Relaxed structures: MoN

One point defect at a time was put into MoN: N vacancy; Mo vacancy (site 1 of 2); N interstitial. The perfect cell has 32 atoms. Its lattice was held, and the atoms relaxed.

A neutral N interstitial in MoN (P63/mmc), 32-atom cell, relaxed in PBE (VASP):
{"group": "P3m1", "cell": {"a": 5.719, "c": 11.414}, "sites": [["Mo", "1c", "2/3", "1/3", 0.0037], ["Mo", "1c", "2/3", "1/3", 0.2496], ["Mo", "1c", "2/3", "1/3", 0.5027], ["Mo", "1c", "2/3", "1/3", 0.7513], ["Mo", "3d", 0.1651, 0.3302, 0.2471], ["Mo", "3d", 0.1692, 0.3384, 0.0025], ["Mo", "3d", 0.1721, 0.3442, 0.7617], ["Mo", "3d", 0.1827, 0.3653, 0.4894], ["N", "1a", 0, 0, 0.5596], ["N", "1a", 0, 0, 0.6744], ["N", "1a", 0, 0, 0.885], ["N", "1b", "1/3", "2/3", 0.1308], ["N", "1b", "1/3", "2/3", 0.36], ["N", "3d", 0.0016, 0.5008, 0.6302], ["N", "3d", 0.3335, 0.1668, 0.1286], ["N", "3d", 0.3351, 0.1675, 0.3688], ["N", "3d", 0.503, 0.0061, 0.8758]]}
